Relaxed structures: In4P3As

In In4P3As, every In atom was replaced by Al or Ga. Each began in the structure of In4P3As, and the atoms and the lattice relaxed within its symmetry.

In4P3As (Pmm2), relaxed in LDA (VASP):
{"group": "Pmm2", "cell": {"a": 4.163, "b": 8.328, "c": 5.872}, "sites": [["As", "1b", 0, 0.5, 0.7507], ["In", "1c", 0.5, 0, 0.5038], ["In", "1d", 0.5, 0.5, 0.4879], ["In", "2g", 0, 0.244, 0.0041], ["P", "1a", 0, 0, 0.7494], ["P", "2h", 0.5, 0.2464, 0.25]]}

Ga4P3As (Pmm2), relaxed in LDA (VASP):
{"group": "Pmm2", "cell": {"a": 3.855, "b": 7.711, "c": 5.439}, "sites": [["As", "1b", 0, 0.5, 0.7503], ["Ga", "1c", 0.5, 0, 0.5041], ["Ga", "1d", 0.5, 0.5, 0.4867], ["Ga", "2g", 0, 0.2432, 0.0045], ["P", "1a", 0, 0, 0.7498], ["P", "2h", 0.5, 0.2461, 0.25]]}
